Relaxed structures: RuRh

In RuRh, every Rh atom was replaced by Ag, Ir or Pt. Each began in the structure of RuRh, and the atoms and the lattice relaxed within its symmetry.

RuRh (Pmma), relaxed in optB88-vdW (VASP):
{"group": "Pmma", "cell": {"a": 4.318, "b": 2.72, "c": 4.726}, "sites": [["Rh", "2f", 0.25, 0.5, 0.3355], ["Ru", "2e", 0.25, 0, 0.8376]]}

RuRh (Pmma), relaxed in r2SCAN+rVV10 (VASP):
{"group": "Pmma", "cell": {"a": 4.286, "b": 2.697, "c": 4.689}, "sites": [["Rh", "2f", 0.25, 0.5, 0.3359], ["Ru", "2e", 0.25, 0, 0.8372]]}

RuRh (Pmma), relaxed in HSE06 (our DFT code):
{"group": "Pmma", "cell": {"a": 4.252, "b": 2.682, "c": 4.668}, "sites": [["Rh", "2f", 0.25, 0.5, 0.3366], ["Ru", "2e", 0.25, 0, 0.8363]]}

RuRh (Pmma), relaxed in HSEsol (our DFT code):
{"group": "Pmma", "cell": {"a": 4.224, "b": 2.664, "c": 4.635}, "sites": [["Rh", "2f", 0.25, 0.5, 0.3367], ["Ru", "2e", 0.25, 0, 0.8361]]}

RuRh (Pmma), relaxed in LDA (SIESTA):
{"group": "Pmma", "cell": {"a": 4.254, "b": 2.673, "c": 4.65}, "sites": [["Rh", "2f", 0.25, 0.5, 0.3356], ["Ru", "2e", 0.25, 0, 0.8367]]}

RuAg (Pmma), unstable to distortion according to a learned potential, relaxed in r2SCAN (our DFT code):
{"group": "Pmma", "cell": {"a": 4.373, "b": 2.693, "c": 5.307}, "sites": [["Ag", "2f", 0.25, 0.5, 0.3625], ["Ru", "2e", 0.25, 0, 0.8926]]}

RuAg (Pmma), unstable to distortion according to a learned potential, relaxed in BEEF-vdW (VASP):
{"group": "Pmma", "cell": {"a": 4.443, "b": 2.73, "c": 5.392}, "sites": [["Ag", "2f", 0.25, 0.5, 0.3613], ["Ru", "2e", 0.25, 0, 0.8925]]}

RuAg (Pmma), unstable to distortion according to a learned potential, relaxed in r2SCAN+rVV10 (VASP):
{"group": "Pmma", "cell": {"a": 4.383, "b": 2.683, "c": 5.245}, "sites": [["Ag", "2f", 0.25, 0.5, 0.3626], ["Ru", "2e", 0.25, 0, 0.889]]}

RuAg (Pmma), unstable to distortion according to a learned potential, relaxed in HSE06 (our DFT code):
{"group": "Pmma", "cell": {"a": 4.268, "b": 2.718, "c": 5.459}, "sites": [["Ag", "2f", 0.25, 0.5, 0.3597], ["Ru", "2e", 0.25, 0, 0.9019]]}

RuAg (Pmma), unstable to distortion according to a learned potential, relaxed in HSEsol (our DFT code):
{"group": "Pmma", "cell": {"a": 4.269, "b": 2.683, "c": 5.311}, "sites": [["Ag", "2f", 0.25, 0.5, 0.3615], ["Ru", "2e", 0.25, 0, 0.8974]]}

RuAg (Pmma), unstable to distortion according to a learned potential, relaxed in LDA (SIESTA):
{"group": "Pmma", "cell": {"a": 4.379, "b": 2.649, "c": 5.119}, "sites": [["Ag", "2f", 0.25, 0.5, 0.3613], ["Ru", "2e", 0.25, 0, 0.8836]]}

RuIr (Pmma), relaxed in r2SCAN+rVV10 (VASP):
{"group": "Pmma", "cell": {"a": 4.321, "b": 2.717, "c": 4.716}, "sites": [["Ir", "2f", 0.25, 0.5, 0.3325], ["Ru", "2e", 0.25, 0, 0.8349]]}

RuIr (Pmma), relaxed in HSE06 (our DFT code):
{"group": "Pmma", "cell": {"a": 4.281, "b": 2.701, "c": 4.695}, "sites": [["Ir", "2f", 0.25, 0.5, 0.3325], ["Ru", "2e", 0.25, 0, 0.8337]]}

RuIr (Pmma), relaxed in HSEsol (our DFT code):
{"group": "Pmma", "cell": {"a": 4.257, "b": 2.685, "c": 4.666}, "sites": [["Ir", "2f", 0.25, 0.5, 0.3325], ["Ru", "2e", 0.25, 0, 0.8338]]}

RuPt (Pmma), relaxed in optB88-vdW (VASP):
{"group": "Pmma", "cell": {"a": 4.461, "b": 2.769, "c": 4.78}, "sites": [["Pt", "2f", 0.25, 0.5, 0.3342], ["Ru", "2e", 0.25, 0, 0.8412]]}

RuPt (Pmma), relaxed in r2SCAN+rVV10 (VASP):
{"group": "Pmma", "cell": {"a": 4.424, "b": 2.74, "c": 4.738}, "sites": [["Pt", "2f", 0.25, 0.5, 0.3348], ["Ru", "2e", 0.25, 0, 0.8411]]}

RuPt (Pmma), relaxed in HSEsol (our DFT code):
{"group": "Pmma", "cell": {"a": 4.324, "b": 2.753, "c": 4.667}, "sites": [["Pt", "2f", 0.25, 0.5, 0.3324], ["Ru", "2e", 0.25, 0, 0.8393]]}

RuPt (Pmma), relaxed in LDA (SIESTA):
{"group": "Pmma", "cell": {"a": 4.385, "b": 2.711, "c": 4.69}, "sites": [["Pt", "2f", 0.25, 0.5, 0.3343], ["Ru", "2e", 0.25, 0, 0.8398]]}

RuPt (Pmma), held on the lattice of RuRh, relaxed in r2SCAN (our DFT code):
{"group": "Pmma", "cell": {"a": 4.289, "b": 2.7, "c": 4.695}, "sites": [["Pt", "2f", 0.25, 0.5, 0.335], ["Ru", "2e", 0.25, 0, 0.8413]]}

RuPt (Pmma), held on the lattice of RuRh, relaxed in PBEsol (our DFT code):
{"group": "Pmma", "cell": {"a": 4.272, "b": 2.688, "c": 4.671}, "sites": [["Pt", "2f", 0.25, 0.5, 0.3345], ["Ru", "2e", 0.25, 0, 0.8402]]}

RuPt (Pmma), held on the lattice of RuRh, relaxed in BEEF-vdW (VASP):
{"group": "Pmma", "cell": {"a": 4.342, "b": 2.731, "c": 4.747}, "sites": [["Pt", "2f", 0.25, 0.5, 0.3348], ["Ru", "2e", 0.25, 0, 0.8411]]}

RuPt (Pmma), held on the lattice of RuRh, relaxed in r2SCAN+rVV10 (VASP):
{"group": "Pmma", "cell": {"a": 4.286, "b": 2.697, "c": 4.689}, "sites": [["Pt", "2f", 0.25, 0.5, 0.335], ["Ru", "2e", 0.25, 0, 0.841]]}

RuPt (Pmma), held on the lattice of RuRh, relaxed in HSE06 (our DFT code):
{"group": "Pmma", "cell": {"a": 4.253, "b": 2.683, "c": 4.667}, "sites": [["Pt", "2f", 0.25, 0.5, 0.3344], ["Ru", "2e", 0.25, 0, 0.8414]]}

RuPt (Pmma), held on the lattice of RuRh, relaxed in HSEsol (our DFT code):
{"group": "Pmma", "cell": {"a": 4.224, "b": 2.664, "c": 4.635}, "sites": [["Pt", "2f", 0.25, 0.5, 0.3344], ["Ru", "2e", 0.25, 0, 0.841]]}

RuPt (Pmma), held on the lattice of RuRh, relaxed in LDA (SIESTA):
{"group": "Pmma", "cell": {"a": 4.255, "b": 2.673, "c": 4.65}, "sites": [["Pt", "2f", 0.25, 0.5, 0.3347], ["Ru", "2e", 0.25, 0, 0.8399]]}
